Relaxed structures: HgPbS2

In HgPbS2, every S atom was replaced by Se or Te. Each began in the structure of HgPbS2, and the atoms and the lattice relaxed within its symmetry.

HgPbSe2 (P4/mmm), held on the lattice of HgPbS2, relaxed in PBEsol (VASP):
{"group": "P4/mmm", "cell": {"a": 4.027, "c": 5.664}, "sites": [["Hg", "1d", 0.5, 0.5, 0.5], ["Pb", "1a", 0, 0, 0], ["Se", "1b", 0, 0, 0.5], ["Se", "1c", 0.5, 0.5, 0]]}
